Computed properties of SrCaSn3O8 (Cm)

This crystal was modelled from Ca2Sn3O8 (C2/m) by replacing 50% of the Ca by Sr in an ordered pattern.

Our DFT code relaxed the cell in r2SCAN, with our DFT code's soft PAW datasets, plane waves to 500 eV, Gaussian smearing of 0.02 eV. A copy was also relaxed with the hybrid HSE06 (our DFT code) and PBEsol (our DFT code).

Computing times, on virtual CPUs of a shared AMD EPYC server
Method | k-points | One run
r2SCAN (our DFT code) | 5×5×5 | 2 min on 1 CPU
PBEsol (our DFT code) | 5×5×5 | 69 s on 1 CPU
mBEEF (VASP) | 5×5×5 | not given
r2SCAN+D3(BJ)-ATM (our DFT code) | 5×5×5 | 63 s on 1 CPU
B3LYP (our DFT code) | 3×3×3 | 81 s on 1 CPU
HSE06 (our DFT code) | 3×3×3 | 76 s on 1 CPU
One run is the wall time to compute the 13-atom cell from scratch, at fixed geometry with those k-points, plus any analysis of its bands, orbitals and charges, which differs between methods. Semilocal runs correct the energies, forces and stresses of B3LYP (our DFT code) and HSE06 (our DFT code) for a coarse k-mesh, and a single run's time leaves them out.

The HSE06 k-mesh is coarse, which can put its gap about 0.05 eV off.

Monoclinic, Cm (No. 8), with a = 11.616 Å, b = 6.399 Å, c = 5.374 Å, β = 110.4°
O 2a (0.0992, 0, 0.410), 2a (0.9015, 0, 0.590), 2a (0.3929, 0, 0.537), 2a (0.6082, 0, 0.442), 4b (0.1034, 0.226, 0.898), 4b (0.3933, 0.287, 0.110)
Sr 2a (0.2821, 0, 0.845)
Ca 2a (0.7207, 0, 0.160)
Sn 2a (0.9994, 0, 0.000), 4b (0.0013, 0.261, 0.499)

Sr has 6 O at 2.41 to 2.62 Å; Ca has 6 O at 2.32 to 2.52 Å; Sn has 6 O at 2.03 to 2.18 Å.

Property | Method and value
Band gap (eV) | r2SCAN gives 3.14, HSE06 gives 4.23, PBEsol gives 2.49
Formation energy (eV/atom) | r2SCAN gives −2.325, HSE06 gives −2.146, PBEsol gives −2.193
Volume per atom (Å³) | r2SCAN gives 14.40, HSE06 gives 14.36, PBEsol gives 14.35
Mean static permittivity | r2SCAN gives 9.0, PBEsol gives 9.7
Bulk modulus (GPa) | HSE06 gives 117, PBEsol gives 111
Harmonic-mean electron mass (m_e) | r2SCAN gives 0.366, HSE06 gives 0.364, PBEsol gives 0.355

In r2SCAN the gap is indirect; the valence edge is mainly O p.

At 0 K, r2SCAN finds no imaginary vibration at the zone centre. Its r2SCAN energy of mixing from Ca2Sn3O8 and Sr2Sn3O8 in the C2/m structure is +6 meV/atom.